Relaxed structures: HfO2

In HfO2, one O atom in 16 (3-fold site) was replaced by F or P. All runs used one cell of 24 atoms, in which the atoms and the lattice relaxed.

F substituting for O (3-fold site) in HfO2 (P21/c), 1 in 16, relaxed in PBE (Quantum ESPRESSO):
24
Lattice="4.2508 -0.0104 5.236 -5.2109 5.2266 0.0524 -5.1684 -5.1845 0.0383" pbc="T T T"
O -2.316 1.383 0.144
O -7.505 1.36 0.162
O -5.669 -0.887 0.836
O -0.472 -0.87 0.816
Hf -9.065 0.204 1.131
Hf -3.943 0.229 1.121
Hf -1.681 -2.373 1.558
Hf -1.82 2.911 1.593
F -5.19 -3.462 1.842
O -5.178 1.712 1.879
O -3.329 -1.271 2.557
O -3.39 3.933 2.581
O -2.916 -3.918 2.755
O -2.799 1.279 2.765
O -0.961 -1.738 3.444
O -0.964 3.487 3.437
Hf -4.366 -2.758 3.843
Hf -4.423 2.391 3.774
Hf -2.138 -0.204 4.178
Hf 3.013 -0.221 4.157
O -0.408 0.878 4.428
O -5.647 0.928 4.558
O 1.435 -1.331 5.149
O -3.806 -1.282 5.214

P substituting for O (3-fold site) in HfO2 (P21/c), 1 in 16, spin-polarized, relaxed in PBE (Quantum ESPRESSO):
24
Lattice="4.3324 -0.0514 5.1887 -5.3126 5.4283 0.0136 -5.1429 -5.2601 -0.0218" pbc="T T T"
O -2.472 1.409 0.144
O -7.512 1.469 0.093
O -0.46 -0.776 0.904
O -5.923 -0.561 0.94
P -4.852 -2.999 1.029
Hf -9.015 0.229 1.06
Hf -4.062 0.308 1.141
Hf -1.654 -2.415 1.533
Hf -2.001 2.909 1.593
O -5.144 2.006 1.742
O -3.297 -1.209 2.524
O -3.408 4.125 2.608
O -2.74 -4.031 2.734
O -2.893 1.342 2.725
O -0.987 -1.805 3.464
O -1.08 3.415 3.493
Hf -4.386 -2.834 3.685
Hf -4.561 2.524 3.81
Hf 3.13 -0.302 4.145
Hf -2.148 -0.156 4.117
O -5.454 0.693 4.158
O -0.361 0.804 4.282
O -3.768 -1.369 5.099
O 1.572 -1.376 5.143
